Relaxed structures: BP

In BP, every B atom was replaced by Al, Ga or In. Each began in the structure of BP, and the atoms and the lattice relaxed within its symmetry.

BP (P63mc), relaxed in rVV10 (VASP):
{"group": "P6_3mc", "cell": {"a": 3.209, "c": 5.325}, "sites": [["B", "2b", "1/3", "2/3", 0.0004], ["P", "2b", "1/3", "2/3", 0.3746]]}

AlP (P63mc), relaxed in rVV10 (VASP):
{"group": "P6_3mc", "cell": {"a": 3.893, "c": 6.405}, "sites": [["Al", "2b", "1/3", "2/3", 0.0003], ["P", "2b", "1/3", "2/3", 0.3747]]}

GaP (P63mc), relaxed in rVV10 (VASP):
{"group": "P6_3mc", "cell": {"a": 3.895, "c": 6.43}, "sites": [["Ga", "2b", "1/3", "2/3", 0.0006], ["P", "2b", "1/3", "2/3", 0.3744]]}

InP (P63mc), relaxed in rVV10 (VASP):
{"group": "P6_3mc", "cell": {"a": 4.219, "c": 6.94}, "sites": [["In", "2b", "1/3", "2/3", 0.0004], ["P", "2b", "1/3", "2/3", 0.3746]]}
